Relaxed structures: BaNb7O9

In BaNb7O9, one Nb atom in 14 (site 1 of 3) was replaced by Na or Cd. All runs used one cell of 34 atoms, in which the atoms and the lattice relaxed.

Na substituting for Nb (site 1 of 3) in BaNb7O9 (P4/mmm), 1 in 14, relaxed in r2SCAN:
{"group": "I4/mmm", "cell": {"a": 5.967, "c": 24.659}, "sites": [["Ba", "4d", 0, 0.5, 0.25], ["Na", "2b", 0, 0, 0.5], ["Nb", "2a", 0, 0, 0], ["Nb", "4e", 0, 0, 0.1657], ["Nb", "4e", 0, 0, 0.3353], ["Nb", "16m", 0.2436, 0.2436, 0.0848], ["O", "4e", 0, 0, 0.2509], ["O", "8g", 0, 0.5, 0.0827], ["O", "8h", 0.2432, 0.2432, 0], ["O", "16m", 0.2494, 0.2494, 0.3303]]}

Na substituting for Nb (site 1 of 3) in BaNb7O9 (P4/mmm), 1 in 14, relaxed in PBEsol:
{"group": "I4/mmm", "cell": {"a": 5.928, "c": 24.52}, "sites": [["Ba", "4d", 0, 0.5, 0.25], ["Na", "2b", 0, 0, 0.5], ["Nb", "2a", 0, 0, 0], ["Nb", "4e", 0, 0, 0.1662], ["Nb", "4e", 0, 0, 0.3345], ["Nb", "16m", 0.2442, 0.2442, 0.0848], ["O", "4e", 0, 0, 0.2508], ["O", "8g", 0, 0.5, 0.083], ["O", "8h", 0.2431, 0.2431, 0], ["O", "16m", 0.2495, 0.2495, 0.33]]}

Na substituting for Nb (site 1 of 3) in BaNb7O9 (P4/mmm), 1 in 14, relaxed in HSE06:
{"group": "I4/mmm", "cell": {"a": 5.941, "c": 24.56}, "sites": [["Ba", "4d", 0, 0.5, 0.25], ["Na", "2b", 0, 0, 0.5], ["Nb", "2a", 0, 0, 0], ["Nb", "4e", 0, 0, 0.1654], ["Nb", "4e", 0, 0, 0.3358], ["Nb", "16m", 0.2433, 0.2433, 0.0848], ["O", "4e", 0, 0, 0.251], ["O", "8g", 0, 0.5, 0.0826], ["O", "8h", 0.2427, 0.2427, 0], ["O", "16m", 0.2494, 0.2494, 0.3307]]}

Cd substituting for Nb (site 1 of 3) in BaNb7O9 (P4/mmm), 1 in 14, relaxed in r2SCAN:
{"group": "I4/mmm", "cell": {"a": 5.987, "c": 24.736}, "sites": [["Ba", "4d", 0, 0.5, 0.25], ["Cd", "2b", 0, 0, 0.5], ["Nb", "2a", 0, 0, 0], ["Nb", "4e", 0, 0, 0.1658], ["Nb", "4e", 0, 0, 0.3345], ["Nb", "16m", 0.2451, 0.2451, 0.0856], ["O", "4e", 0, 0, 0.2507], ["O", "8g", 0, 0.5, 0.0826], ["O", "8h", 0.2376, 0.2376, 0], ["O", "16m", 0.2494, 0.2494, 0.3299]]}

Cd substituting for Nb (site 1 of 3) in BaNb7O9 (P4/mmm), 1 in 14, relaxed in PBEsol:
{"group": "I4/mmm", "cell": {"a": 5.949, "c": 24.586}, "sites": [["Ba", "4d", 0, 0.5, 0.25], ["Cd", "2b", 0, 0, 0.5], ["Nb", "2a", 0, 0, 0], ["Nb", "4e", 0, 0, 0.1664], ["Nb", "4e", 0, 0, 0.3338], ["Nb", "16m", 0.2454, 0.2454, 0.0855], ["O", "4e", 0, 0, 0.2507], ["O", "8g", 0, 0.5, 0.0829], ["O", "8h", 0.2372, 0.2372, 0], ["O", "16m", 0.2495, 0.2495, 0.3297]]}

Cd substituting for Nb (site 1 of 3) in BaNb7O9 (P4/mmm), 1 in 14, relaxed in HSE06:
{"group": "I4/mmm", "cell": {"a": 5.958, "c": 24.638}, "sites": [["Ba", "4d", 0, 0.5, 0.25], ["Cd", "2b", 0, 0, 0.5], ["Nb", "2a", 0, 0, 0], ["Nb", "4e", 0, 0, 0.1655], ["Nb", "4e", 0, 0, 0.335], ["Nb", "16m", 0.245, 0.245, 0.0856], ["O", "4e", 0, 0, 0.2508], ["O", "8g", 0, 0.5, 0.0826], ["O", "8h", 0.2374, 0.2374, 0], ["O", "16m", 0.2495, 0.2495, 0.3302]]}
